Relaxed structures: TaRhCoPt

A uniaxial stress strained TaRhCoPt along [001]. Positive strain is tensile. Indices refer to the conventional cell of the ordered crystal (Pmmm). On the tetragonal axes of the simpler crystal in which Co and Rh aren't told apart, [001] is of the type <100>. The atoms and the rest of the lattice relaxed, so that the only stress is the imposed one.

TaRhCoPt (Pmmm), spin-polarized, relaxed in LDA (Quantum ESPRESSO):
{"group": "Pmmm", "cell": {"a": 3.706, "b": 3.79, "c": 3.836}, "sites": [["Co", "1d", 0.5, 0, 0.5], ["Pt", "1g", 0, 0.5, 0.5], ["Rh", "1f", 0.5, 0.5, 0], ["Ta", "1a", 0, 0, 0]]}

TaRhCoPt (Pmmm), spin-polarized, relaxed in r2SCAN (VASP):
{"group": "Pmmm", "cell": {"a": 3.781, "b": 3.826, "c": 3.907}, "sites": [["Co", "1d", 0.5, 0, 0.5], ["Pt", "1g", 0, 0.5, 0.5], ["Rh", "1f", 0.5, 0.5, 0], ["Ta", "1a", 0, 0, 0]]}

TaRhCoPt (Pmmm), -1% uniaxial strain along [001], spin-polarized, relaxed in PBEsol (VASP):
{"group": "Pmmm", "cell": {"a": 3.75, "b": 3.825, "c": 3.834}, "sites": [["Co", "1f", 0.5, 0.5, 0], ["Pt", "1g", 0, 0.5, 0.5], ["Rh", "1d", 0.5, 0, 0.5], ["Ta", "1a", 0, 0, 0]]}

TaRhCoPt (Pmmm), -1% uniaxial strain along [001], spin-polarized, relaxed in LDA (Quantum ESPRESSO):
{"group": "Pmmm", "cell": {"a": 3.719, "b": 3.798, "c": 3.802}, "sites": [["Co", "1f", 0.5, 0.5, 0], ["Pt", "1g", 0, 0.5, 0.5], ["Rh", "1d", 0.5, 0, 0.5], ["Ta", "1a", 0, 0, 0]]}

TaRhCoPt (Pmmm), -1% uniaxial strain along [001], spin-polarized, relaxed in r2SCAN (VASP):
{"group": "Pmmm", "cell": {"a": 3.795, "b": 3.836, "c": 3.868}, "sites": [["Co", "1d", 0.5, 0, 0.5], ["Pt", "1g", 0, 0.5, 0.5], ["Rh", "1f", 0.5, 0.5, 0], ["Ta", "1a", 0, 0, 0]]}

TaRhCoPt (Pmmm), -0.5% uniaxial strain along [001], spin-polarized, relaxed in PBEsol (VASP):
{"group": "Pmmm", "cell": {"a": 3.743, "b": 3.828, "c": 3.844}, "sites": [["Co", "1d", 0.5, 0, 0.5], ["Pt", "1g", 0, 0.5, 0.5], ["Rh", "1f", 0.5, 0.5, 0], ["Ta", "1a", 0, 0, 0]]}

TaRhCoPt (Pmmm), -0.5% uniaxial strain along [001], spin-polarized, relaxed in LDA (Quantum ESPRESSO):
{"group": "Pmmm", "cell": {"a": 3.712, "b": 3.796, "c": 3.817}, "sites": [["Co", "1d", 0.5, 0, 0.5], ["Pt", "1g", 0, 0.5, 0.5], ["Rh", "1f", 0.5, 0.5, 0], ["Ta", "1a", 0, 0, 0]]}

TaRhCoPt (Pmmm), -0.5% uniaxial strain along [001], spin-polarized, relaxed in r2SCAN (VASP):
{"group": "Pmmm", "cell": {"a": 3.788, "b": 3.831, "c": 3.887}, "sites": [["Co", "1d", 0.5, 0, 0.5], ["Pt", "1g", 0, 0.5, 0.5], ["Rh", "1f", 0.5, 0.5, 0], ["Ta", "1a", 0, 0, 0]]}

TaRhCoPt (Pmmm), +0.5% uniaxial strain along [001], spin-polarized, relaxed in PBEsol (VASP):
{"group": "Pmmm", "cell": {"a": 3.73, "b": 3.817, "c": 3.883}, "sites": [["Co", "1d", 0.5, 0, 0.5], ["Pt", "1g", 0, 0.5, 0.5], ["Rh", "1f", 0.5, 0.5, 0], ["Ta", "1a", 0, 0, 0]]}

TaRhCoPt (Pmmm), +0.5% uniaxial strain along [001], spin-polarized, relaxed in LDA (Quantum ESPRESSO):
{"group": "Pmmm", "cell": {"a": 3.699, "b": 3.784, "c": 3.855}, "sites": [["Co", "1d", 0.5, 0, 0.5], ["Pt", "1g", 0, 0.5, 0.5], ["Rh", "1f", 0.5, 0.5, 0], ["Ta", "1a", 0, 0, 0]]}

TaRhCoPt (Pmmm), +0.5% uniaxial strain along [001], spin-polarized, relaxed in r2SCAN (VASP):
{"group": "Pmmm", "cell": {"a": 3.773, "b": 3.822, "c": 3.926}, "sites": [["Co", "1d", 0.5, 0, 0.5], ["Pt", "1g", 0, 0.5, 0.5], ["Rh", "1f", 0.5, 0.5, 0], ["Ta", "1a", 0, 0, 0]]}

TaRhCoPt (Pmmm), +1% uniaxial strain along [001], spin-polarized, relaxed in PBEsol (VASP):
{"group": "Pmmm", "cell": {"a": 3.723, "b": 3.811, "c": 3.902}, "sites": [["Co", "1d", 0.5, 0, 0.5], ["Pt", "1g", 0, 0.5, 0.5], ["Rh", "1f", 0.5, 0.5, 0], ["Ta", "1a", 0, 0, 0]]}

TaRhCoPt (Pmmm), +1% uniaxial strain along [001], spin-polarized, relaxed in LDA (Quantum ESPRESSO):
{"group": "Pmmm", "cell": {"a": 3.693, "b": 3.778, "c": 3.874}, "sites": [["Co", "1d", 0.5, 0, 0.5], ["Pt", "1g", 0, 0.5, 0.5], ["Rh", "1f", 0.5, 0.5, 0], ["Ta", "1a", 0, 0, 0]]}

TaRhCoPt (Pmmm), +1% uniaxial strain along [001], spin-polarized, relaxed in r2SCAN (VASP):
{"group": "Pmmm", "cell": {"a": 3.766, "b": 3.817, "c": 3.946}, "sites": [["Co", "1d", 0.5, 0, 0.5], ["Pt", "1g", 0, 0.5, 0.5], ["Rh", "1f", 0.5, 0.5, 0], ["Ta", "1a", 0, 0, 0]]}

TaRhCoPt (Pmmm), +1% uniaxial strain along [001], other dimensions held, spin-polarized, relaxed in PBEsol (VASP):
{"group": "Pmmm", "cell": {"a": 3.736, "b": 3.823, "c": 3.902}, "sites": [["Co", "1d", 0.5, 0, 0.5], ["Pt", "1g", 0, 0.5, 0.5], ["Rh", "1f", 0.5, 0.5, 0], ["Ta", "1a", 0, 0, 0]]}

TaRhCoPt (Pmmm), +1% uniaxial strain along [001], other dimensions held, spin-polarized, relaxed in LDA (Quantum ESPRESSO):
{"group": "Pmmm", "cell": {"a": 3.706, "b": 3.789, "c": 3.874}, "sites": [["Co", "1d", 0.5, 0, 0.5], ["Pt", "1g", 0, 0.5, 0.5], ["Rh", "1f", 0.5, 0.5, 0], ["Ta", "1a", 0, 0, 0]]}

TaRhCoPt (Pmmm), +1% uniaxial strain along [001], other dimensions held, spin-polarized, relaxed in r2SCAN (VASP):
{"group": "Pmmm", "cell": {"a": 3.781, "b": 3.826, "c": 3.946}, "sites": [["Co", "1d", 0.5, 0, 0.5], ["Pt", "1g", 0, 0.5, 0.5], ["Rh", "1f", 0.5, 0.5, 0], ["Ta", "1a", 0, 0, 0]]}
